Relaxed structures: Zr2Fe3Ni

One point defect at a time was put into Zr2Fe3Ni: Fe-on-Ni antisite; Fe-on-Zr antisite. The perfect cell has 24 atoms. Its lattice was held, and the atoms relaxed.

Zr2Fe3Ni (R-3m), spin-polarized, not the ground state, relaxed in PBEsol (Quantum ESPRESSO):
{"group": "R-3m", "cell": {"a": 4.793, "c": 12.218}, "sites": [["Fe", "9d", 0, 0.5, 0.5], ["Ni", "3a", 0, 0, 0], ["Zr", "6c", 0, 0, 0.3776]]}

A neutral Fe-on-Ni antisite in Zr2Fe3Ni (R-3m), 24-atom cell, spin-polarized, not the ground state, relaxed in PBEsol (Quantum ESPRESSO):
{"group": "R-3m", "cell": {"a": 9.586, "c": 12.218}, "sites": [["Fe", "3a", 0, 0, 0], ["Fe", "18g", 0, 0.2499, 0.5], ["Fe", "18h", 0.0836, 0.1672, 0.1652], ["Ni", "9e", 0, 0.5, 0], ["Zr", "6c", 0, 0, 0.3773], ["Zr", "18h", 0.0008, 0.5004, 0.377]]}

A neutral Fe-on-Zr antisite in Zr2Fe3Ni (R-3m), 24-atom cell, spin-polarized, not the ground state, relaxed in PBEsol (Quantum ESPRESSO):
{"group": "R3m", "cell": {"a": 9.586, "c": 12.218}, "sites": [["Fe", "3a", 0, 0, 0.3896], ["Fe", "9b", 0.0832, 0.1665, 0.1652], ["Fe", "9b", 0.1661, 0.083, 0.8336], ["Fe", "18c", 0.0011, 0.2481, 0.4985], ["Ni", "3a", 0, 0, 0.9974], ["Ni", "9b", 0.1671, 0.3341, 0.3334], ["Zr", "3a", 0, 0, 0.6194], ["Zr", "9b", 0.1699, 0.3398, 0.7094], ["Zr", "9b", 0.1788, 0.3576, 0.9593]]}
